Relaxed structures: Bi2S2Se

In Bi2S2Se, every S atom was replaced by O or Te. Each began in the structure of Bi2S2Se, and the atoms and the lattice relaxed within its symmetry.

Bi2S2Se (Immm), relaxed in LDA (VASP):
{"group": "Immm", "cell": {"a": 4.044, "b": 5.504, "c": 12.912}, "sites": [["Bi", "4i", 0, 0, 0.1602], ["S", "4j", 0, 0.5, 0.1928], ["Se", "2b", 0, 0.5, 0.5]]}

Bi2S2Se (Immm), relaxed in vdW-DF3-opt2 (Quantum ESPRESSO):
{"group": "Immm", "cell": {"a": 4.092, "b": 5.597, "c": 12.989}, "sites": [["Bi", "4i", 0, 0, 0.1609], ["S", "4j", 0, 0.5, 0.1905], ["Se", "2b", 0, 0.5, 0.5]]}

Bi2S2Se (Immm), relaxed in r2SCAN+D4 (our DFT code):
{"group": "Immm", "cell": {"a": 4.09, "b": 5.552, "c": 13.044}, "sites": [["Bi", "4i", 0, 0, 0.1599], ["S", "4j", 0, 0.5, 0.1936], ["Se", "2b", 0, 0.5, 0.5]]}

Bi2O2Se (Immm), unstable to distortion according to a learned potential, relaxed in PBEsol (our DFT code):
{"group": "Immm", "cell": {"a": 3.932, "b": 4.285, "c": 13.277}, "sites": [["Bi", "4i", 0, 0, 0.1633], ["O", "4j", 0, 0.5, 0.233], ["Se", "2b", 0, 0.5, 0.5]]}

Bi2O2Se (Immm), unstable to distortion according to a learned potential, relaxed in LDA (VASP):
{"group": "Immm", "cell": {"a": 3.913, "b": 4.234, "c": 13.216}, "sites": [["Bi", "4i", 0, 0, 0.1629], ["O", "4j", 0, 0.5, 0.2338], ["Se", "2b", 0, 0.5, 0.5]]}

Bi2O2Se (Immm), unstable to distortion according to a learned potential, relaxed in vdW-DF3-opt2 (Quantum ESPRESSO):
{"group": "Immm", "cell": {"a": 3.967, "b": 4.295, "c": 13.35}, "sites": [["Bi", "4i", 0, 0, 0.1627], ["O", "4j", 0, 0.5, 0.2332], ["Se", "2b", 0, 0.5, 0.5]]}

Bi2O2Se (Immm), unstable to distortion according to a learned potential, relaxed in r2SCAN+D4 (our DFT code):
{"group": "Immm", "cell": {"a": 3.955, "b": 4.247, "c": 13.336}, "sites": [["Bi", "4i", 0, 0, 0.1631], ["O", "4j", 0, 0.5, 0.2341], ["Se", "2b", 0, 0.5, 0.5]]}

Bi2Te2Se (Immm), relaxed in r2SCAN (our DFT code):
{"group": "Immm", "cell": {"a": 4.271, "b": 6.314, "c": 12.86}, "sites": [["Bi", "4i", 0, 0, 0.1605], ["Se", "2b", 0, 0.5, 0.5], ["Te", "4j", 0, 0.5, 0.1647]]}

Bi2Te2Se (Immm), relaxed in PBEsol (our DFT code):
{"group": "Immm", "cell": {"a": 4.216, "b": 6.241, "c": 12.487}, "sites": [["Bi", "4i", 0, 0, 0.1646], ["Se", "2b", 0, 0.5, 0.5], ["Te", "4j", 0, 0.5, 0.1552]]}

Bi2Te2Se (Immm), relaxed in LDA (VASP):
{"group": "Immm", "cell": {"a": 4.19, "b": 6.196, "c": 12.344}, "sites": [["Bi", "4i", 0, 0, 0.1654], ["Se", "2b", 0, 0.5, 0.5], ["Te", "4j", 0, 0.5, 0.1525]]}

Bi2Te2Se (Immm), relaxed in vdW-DF3-opt2 (Quantum ESPRESSO):
{"group": "Immm", "cell": {"a": 4.247, "b": 6.297, "c": 12.574}, "sites": [["Bi", "4i", 0, 0, 0.1647], ["Se", "2b", 0, 0.5, 0.5], ["Te", "4j", 0, 0.5, 0.1551]]}

Bi2Te2Se (Immm), relaxed in r2SCAN+D4 (our DFT code):
{"group": "Immm", "cell": {"a": 4.248, "b": 6.282, "c": 12.675}, "sites": [["Bi", "4i", 0, 0, 0.1625], ["Se", "2b", 0, 0.5, 0.5], ["Te", "4j", 0, 0.5, 0.16]]}
